Relaxed structures: Ga3As2Sb

In Ga3As2Sb, every As atom was replaced by N or P. Each began in the structure of Ga3As2Sb, and the atoms and the lattice relaxed within its symmetry.

Ga3As2Sb (I-4m2), relaxed in PBEsol (VASP):
{"group": "I-4m2", "cell": {"a": 4.12, "c": 17.396}, "sites": [["As", "4f", 0, 0.5, 0.5793], ["Ga", "2a", 0, 0, 0], ["Ga", "4e", 0, 0, 0.3414], ["Sb", "2c", 0, 0.5, 0.25]]}

Ga3As2Sb (I-4m2), relaxed in LDA (Quantum ESPRESSO):
{"group": "I-4m2", "cell": {"a": 4.08, "c": 17.224}, "sites": [["As", "4f", 0, 0.5, 0.5793], ["Ga", "2a", 0, 0, 0], ["Ga", "4e", 0, 0, 0.3413], ["Sb", "2c", 0, 0.5, 0.25]]}

Ga3As2Sb (I-4m2), relaxed in r2SCAN+D3(BJ) (GPAW):
{"group": "I-4m2", "cell": {"a": 4.108, "c": 17.358}, "sites": [["As", "4f", 0, 0.5, 0.5794], ["Ga", "2a", 0, 0, 0], ["Ga", "4e", 0, 0, 0.341], ["Sb", "2c", 0, 0.5, 0.25]]}

Ga3N2Sb (I-4m2), unstable to distortion according to a learned potential, relaxed in PBEsol (VASP):
{"group": "I-4m2", "cell": {"a": 3.148, "c": 19.611}, "sites": [["Ga", "2a", 0, 0, 0], ["Ga", "4e", 0, 0, 0.382], ["N", "4f", 0, 0.5, 0.5579], ["Sb", "2c", 0, 0.5, 0.25]]}

Ga3N2Sb (I-4m2), unstable to distortion according to a learned potential, relaxed in LDA (Quantum ESPRESSO):
{"group": "I-4m2", "cell": {"a": 3.12, "c": 19.441}, "sites": [["Ga", "2a", 0, 0, 0], ["Ga", "4e", 0, 0, 0.3817], ["N", "4f", 0, 0.5, 0.558], ["Sb", "2c", 0, 0.5, 0.25]]}

Ga3P2Sb (I-4m2), relaxed in LDA (Quantum ESPRESSO):
{"group": "I-4m2", "cell": {"a": 3.969, "c": 16.812}, "sites": [["Ga", "2a", 0, 0, 0], ["Ga", "4e", 0, 0, 0.3457], ["P", "4f", 0, 0.5, 0.5772], ["Sb", "2c", 0, 0.5, 0.25]]}

Ga3P2Sb (I-4m2), relaxed in r2SCAN+D3(BJ) (GPAW):
{"group": "I-4m2", "cell": {"a": 4.009, "c": 16.978}, "sites": [["Ga", "2a", 0, 0, 0], ["Ga", "4e", 0, 0, 0.3449], ["P", "4f", 0, 0.5, 0.5775], ["Sb", "2c", 0, 0.5, 0.25]]}

Ga3P2Sb (I-4m2), held on the lattice of Ga3As2Sb, relaxed in PBEsol (VASP):
{"group": "I-4m2", "cell": {"a": 4.12, "c": 17.395}, "sites": [["Ga", "2a", 0, 0, 0], ["Ga", "4e", 0, 0, 0.3453], ["P", "4f", 0, 0.5, 0.5773], ["Sb", "2c", 0, 0.5, 0.25]]}

Ga3P2Sb (I-4m2), held on the lattice of Ga3As2Sb, relaxed in LDA (Quantum ESPRESSO):
{"group": "I-4m2", "cell": {"a": 4.081, "c": 17.224}, "sites": [["Ga", "2a", 0, 0, 0], ["Ga", "4e", 0, 0, 0.3452], ["P", "4f", 0, 0.5, 0.5773], ["Sb", "2c", 0, 0.5, 0.25]]}
